Relaxed structures: VRuCoNi

In VRuCoNi, every Ru atom was replaced by Mn, Fe, Pd or Ir. Each began in the structure of VRuCoNi, and the atoms and the lattice relaxed within its symmetry.

VRuCoNi (Pmmm), spin-polarized, relaxed in PBEsol (VASP):
{"group": "Pmmm", "cell": {"a": 3.517, "b": 3.573, "c": 3.666}, "sites": [["Co", "1d", 0.5, 0, 0.5], ["Ni", "1g", 0, 0.5, 0.5], ["Ru", "1f", 0.5, 0.5, 0], ["V", "1a", 0, 0, 0]]}

VRuCoNi (Pmmm), spin-polarized, relaxed in LDA (our DFT code):
{"group": "Pmmm", "cell": {"a": 3.47, "b": 3.54, "c": 3.646}, "sites": [["Co", "1d", 0.5, 0, 0.5], ["Ni", "1g", 0, 0.5, 0.5], ["Ru", "1f", 0.5, 0.5, 0], ["V", "1a", 0, 0, 0]]}

VMnCoNi (Pmmm), spin-polarized, relaxed in r2SCAN (our DFT code) (doubtful):
{"group": "Pmmm", "cell": {"a": 3.473, "b": 3.667, "c": 3.722}, "sites": [["Co", "1f", 0.5, 0.5, 0], ["Mn", "1g", 0, 0.5, 0.5], ["Ni", "1d", 0.5, 0, 0.5], ["V", "1a", 0, 0, 0]]}

VFeCoNi (Pmmm), spin-polarized, relaxed in PBEsol (VASP) (doubtful):
{"group": "Pmmm", "cell": {"a": 3.461, "b": 3.519, "c": 3.53}, "sites": [["Co", "1d", 0.5, 0, 0.5], ["Fe", "1f", 0.5, 0.5, 0], ["Ni", "1g", 0, 0.5, 0.5], ["V", "1a", 0, 0, 0]]}

VFeCoNi (Pmmm), spin-polarized, relaxed in r2SCAN (our DFT code) (doubtful):
{"group": "Pmmm", "cell": {"a": 3.532, "b": 3.569, "c": 3.587}, "sites": [["Co", "1d", 0.5, 0, 0.5], ["Fe", "1g", 0, 0.5, 0.5], ["Ni", "1f", 0.5, 0.5, 0], ["V", "1a", 0, 0, 0]]}

VPdCoNi (Pmmm), relaxed in LDA (our DFT code):
{"group": "Pmmm", "cell": {"a": 3.497, "b": 3.551, "c": 3.69}, "sites": [["Co", "1f", 0.5, 0.5, 0], ["Ni", "1d", 0.5, 0, 0.5], ["Pd", "1g", 0, 0.5, 0.5], ["V", "1a", 0, 0, 0]]}

VPdCoNi (Pmmm), relaxed in r2SCAN (our DFT code):
{"group": "Pmmm", "cell": {"a": 3.538, "b": 3.6, "c": 3.747}, "sites": [["Co", "1f", 0.5, 0.5, 0], ["Ni", "1d", 0.5, 0, 0.5], ["Pd", "1g", 0, 0.5, 0.5], ["V", "1a", 0, 0, 0]]}

VIrCoNi (Pmmm), spin-polarized, relaxed in LDA (our DFT code) (doubtful):
{"group": "Pmmm", "cell": {"a": 3.515, "b": 3.601, "c": 3.61}, "sites": [["Co", "1d", 0.5, 0, 0.5], ["Ir", "1f", 0.5, 0.5, 0], ["Ni", "1g", 0, 0.5, 0.5], ["V", "1a", 0, 0, 0]]}

VIrCoNi (Pmmm), spin-polarized, relaxed in r2SCAN (our DFT code) (doubtful):
{"group": "Pmmm", "cell": {"a": 3.603, "b": 3.634, "c": 3.678}, "sites": [["Co", "1d", 0.5, 0, 0.5], ["Ir", "1f", 0.5, 0.5, 0], ["Ni", "1g", 0, 0.5, 0.5], ["V", "1a", 0, 0, 0]]}

VFeCoNi (Pmmm), held on the lattice of VRuCoNi, spin-polarized, relaxed in PBEsol (VASP) (doubtful):
{"group": "Pmmm", "cell": {"a": 3.517, "b": 3.573, "c": 3.666}, "sites": [["Co", "1d", 0.5, 0, 0.5], ["Fe", "1f", 0.5, 0.5, 0], ["Ni", "1g", 0, 0.5, 0.5], ["V", "1a", 0, 0, 0]]}

VFeCoNi (Pmmm), held on the lattice of VRuCoNi, spin-polarized, relaxed in LDA (our DFT code) (doubtful):
{"group": "Pmmm", "cell": {"a": 3.47, "b": 3.54, "c": 3.646}, "sites": [["Co", "1d", 0.5, 0, 0.5], ["Fe", "1f", 0.5, 0.5, 0], ["Ni", "1g", 0, 0.5, 0.5], ["V", "1a", 0, 0, 0]]}

VFeCoNi (Pmmm), held on the lattice of VRuCoNi, spin-polarized, relaxed in r2SCAN (our DFT code) (doubtful):
{"group": "Pmmm", "cell": {"a": 3.567, "b": 3.623, "c": 3.692}, "sites": [["Co", "1g", 0, 0.5, 0.5], ["Fe", "1f", 0.5, 0.5, 0], ["Ni", "1d", 0.5, 0, 0.5], ["V", "1a", 0, 0, 0]]}
